Relaxed structures: Mo2IrRh5

One point defect at a time was put into Mo2IrRh5: Mo-on-Rh antisite (site 2 of 3); Rh vacancy (site 3 of 3); Rh-on-Ir antisite. The perfect cell has 32 atoms. Its lattice was held, and the atoms relaxed.

Mo2IrRh5 (Amm2), relaxed in r2SCAN:
{"group": "Amm2", "cell": {"a": 4.346, "b": 5.46, "c": 9.482}, "sites": [["Ir", "2b", 0.5, 0, 0.8331], ["Mo", "2a", 0, 0, 0.9997], ["Mo", "2b", 0.5, 0, 0.3347], ["Rh", "2a", 0, 0, 0.4991], ["Rh", "4d", 0, 0.2497, 0.2495], ["Rh", "4e", 0.5, 0.2497, 0.0841]]}

Mo2IrRh5 (Amm2), relaxed in PBEsol:
{"group": "Amm2", "cell": {"a": 4.328, "b": 5.433, "c": 9.431}, "sites": [["Ir", "2b", 0.5, 0, 0.833], ["Mo", "2a", 0, 0, 0.9999], ["Mo", "2b", 0.5, 0, 0.3345], ["Rh", "2a", 0, 0, 0.4994], ["Rh", "4d", 0, 0.2498, 0.2495], ["Rh", "4e", 0.5, 0.2499, 0.084]]}

A neutral Mo-on-Rh antisite (site 2 of 3) in Mo2IrRh5 (Amm2), 32-atom cell, relaxed in r2SCAN:
32
Lattice="-4.3461 5.4603 0 4.3461 5.4603 0 0 0 -9.4815" pbc="T T T"
Rh 0 2.728 -9.478
Mo 0 10.908 -9.463
Ir -2.168 5.457 -7.905
Ir 2.168 5.457 -7.905
Mo -2.155 8.194 -7.912
Mo 2.155 8.194 -7.912
Rh 0 1.375 -7.099
Rh 0 4.102 -7.104
Rh 0 6.827 -7.101
Mo 0 9.553 -7.112
Rh -2.161 4.092 -5.531
Rh 2.161 4.092 -5.531
Rh -2.173 6.827 -5.536
Rh 2.173 6.827 -5.536
Mo 0 8.194 -4.751
Rh 0 0.001 -4.732
Mo 0 2.717 -4.736
Rh 0 5.466 -4.735
Ir -2.174 2.733 -3.156
Ir 2.174 2.733 -3.156
Mo -2.174 5.463 -3.172
Mo 2.174 5.463 -3.172
Rh 0 1.372 -2.358
Rh 0 4.096 -2.372
Rh 0 6.817 -2.372
Rh 0 9.559 -2.364
Rh -2.169 4.095 -0.799
Rh 2.169 4.095 -0.799
Rh -2.171 6.824 -0.799
Rh 2.171 6.824 -0.799
Mo 0 5.457 -0.004
Rh 0 8.185 -0.002

A neutral Mo-on-Rh antisite (site 2 of 3) in Mo2IrRh5 (Amm2), 32-atom cell, relaxed in PBEsol:
32
Lattice="-4.3281 5.4333 0 4.3281 5.4333 0 0 0 -9.4305" pbc="T T T"
Rh 0 2.715 -9.429
Mo 0 10.857 -9.415
Ir -2.16 5.43 -7.86
Ir 2.16 5.43 -7.86
Mo -2.15 8.151 -7.869
Mo 2.15 8.151 -7.869
Rh 0 1.368 -7.063
Rh 0 4.082 -7.066
Rh 0 6.794 -7.063
Mo 0 9.507 -7.073
Rh -2.154 4.073 -5.501
Rh 2.154 4.073 -5.501
Rh -2.165 6.792 -5.506
Rh 2.165 6.792 -5.506
Rh 0 0.001 -4.708
Mo 0 2.706 -4.712
Rh 0 5.439 -4.712
Mo 0 8.154 -4.725
Mo -2.165 5.435 -3.153
Mo 2.165 5.435 -3.153
Ir -2.165 2.719 -3.138
Ir 2.165 2.719 -3.138
Rh 0 4.075 -2.359
Rh 0 6.784 -2.359
Rh 0 9.511 -2.351
Rh 0 1.365 -2.347
Rh -2.16 4.074 -0.794
Rh 2.16 4.074 -0.794
Rh -2.162 6.792 -0.795
Rh 2.162 6.792 -0.795
Mo 0 5.432 -0.005
Rh 0 8.146 -0.002

A neutral Rh vacancy (site 3 of 3) in Mo2IrRh5 (Amm2), 32-atom cell, relaxed in r2SCAN:
31
Lattice="-4.3461 5.4603 0 4.3461 5.4603 0 0 0 -9.4815" pbc="T T T"
Mo 0.002 0.003 -9.48
Rh -0.002 2.737 -9.467
Mo -0.002 5.463 -9.48
Rh 0.002 8.198 -9.467
Mo 2.173 2.755 -7.912
Ir -2.173 5.466 -7.892
Ir 2.173 5.487 -7.894
Mo -2.173 2.764 -7.848
Rh 0.032 1.356 -7.09
Rh -0.03 4.074 -7.069
Rh -0.032 6.817 -7.09
Rh 0.03 9.534 -7.069
Rh 2.173 6.844 -5.561
Rh 2.173 4.087 -5.547
Rh -2.173 6.809 -5.53
Mo -0.042 2.777 -4.759
Mo 0.042 8.238 -4.759
Rh -0.029 5.402 -4.737
Rh 0.029 10.862 -4.737
Ir -2.173 2.743 -3.163
Ir 2.173 2.732 -3.179
Mo -2.173 5.411 -3.227
Mo 2.173 5.461 -3.192
Rh -0.004 1.358 -2.378
Rh 0.003 4.09 -2.369
Rh 0.004 6.818 -2.378
Rh -0.003 9.55 -2.369
Rh -2.173 4.107 -0.797
Rh 2.173 4.102 -0.796
Rh -2.173 6.826 -0.814
Rh 2.173 6.841 -0.78

A neutral Rh vacancy (site 3 of 3) in Mo2IrRh5 (Amm2), 32-atom cell, relaxed in PBEsol:
31
Lattice="-4.3281 5.4333 0 4.3281 5.4333 0 0 0 -9.4305" pbc="T T T"
Rh -0.002 2.723 -9.419
Rh 0.002 8.156 -9.419
Mo 2.164 2.739 -7.869
Ir 2.164 5.458 -7.851
Mo -2.164 2.748 -7.809
Ir -2.164 5.438 -7.844
Rh 0.027 1.351 -7.053
Rh -0.027 6.784 -7.053
Rh -0.025 4.058 -7.035
Rh 0.025 9.491 -7.035
Rh 2.164 4.067 -5.514
Rh -2.164 6.779 -5.501
Rh 2.164 6.807 -5.526
Mo -0.041 2.76 -4.734
Rh -0.026 5.381 -4.714
Mo 0.041 8.193 -4.734
Rh 0.026 10.815 -4.714
Ir 2.164 2.718 -3.159
Mo -2.164 5.389 -3.205
Mo 2.164 5.436 -3.172
Ir -2.164 2.726 -3.143
Rh -0.002 1.352 -2.364
Rh 0.001 4.07 -2.358
Rh 0.002 6.785 -2.364
Rh -0.001 9.504 -2.358
Rh -2.164 4.084 -0.791
Rh 2.164 4.08 -0.793
Rh -2.164 6.792 -0.807
Rh 2.164 6.807 -0.776
Mo -4.326 5.435 0.001
Mo -0.002 5.435 0.001

A neutral Rh-on-Ir antisite in Mo2IrRh5 (Amm2), 32-atom cell, relaxed in r2SCAN:
{"group": "Cmm2", "cell": {"a": 8.692, "b": 10.921, "c": 9.482}, "sites": [["Ir", "2a", 0, 0, 0.8332], ["Ir", "4e", 0, 0.2498, 0.3331], ["Mo", "2a", 0, 0, 0.3347], ["Mo", "2b", 0, 0.5, 0.3344], ["Mo", "4c", 0.25, 0.25, 0.5], ["Mo", "4d", 0.2498, 0, 0.9997], ["Mo", "4e", 0, 0.2501, 0.8341], ["Rh", "2b", 0, 0.5, 0.8337], ["Rh", "4c", 0.25, 0.25, 0.9989], ["Rh", "4d", 0.2491, 0.5, 0.4998], ["Rh", "4e", 0, 0.1248, 0.084], ["Rh", "4e", 0, 0.1248, 0.5835], ["Rh", "4e", 0, 0.3745, 0.5841], ["Rh", "4e", 0, 0.3751, 0.084], ["Rh", "8f", 0.2499, 0.1252, 0.7498], ["Rh", "8f", 0.2499, 0.3752, 0.2495]]}

A neutral Rh-on-Ir antisite in Mo2IrRh5 (Amm2), 32-atom cell, relaxed in PBEsol:
{"group": "Cmm2", "cell": {"a": 8.656, "b": 10.867, "c": 9.431}, "sites": [["Ir", "2a", 0, 0, 0.8331], ["Ir", "4e", 0, 0.2499, 0.333], ["Mo", "2a", 0, 0, 0.3346], ["Mo", "2b", 0, 0.5, 0.3343], ["Mo", "4c", 0.25, 0.25, 0.5002], ["Mo", "4d", 0.2499, 0, 0.9998], ["Mo", "4e", 0, 0.2502, 0.834], ["Rh", "2b", 0, 0.5, 0.8335], ["Rh", "4c", 0.25, 0.25, 0.9991], ["Rh", "4d", 0.2492, 0.5, 0.4999], ["Rh", "4e", 0, 0.1248, 0.5836], ["Rh", "4e", 0, 0.1249, 0.0839], ["Rh", "4e", 0, 0.3747, 0.584], ["Rh", "4e", 0, 0.375, 0.084], ["Rh", "8f", 0.2499, 0.1251, 0.7498], ["Rh", "8f", 0.2499, 0.3751, 0.2495]]}
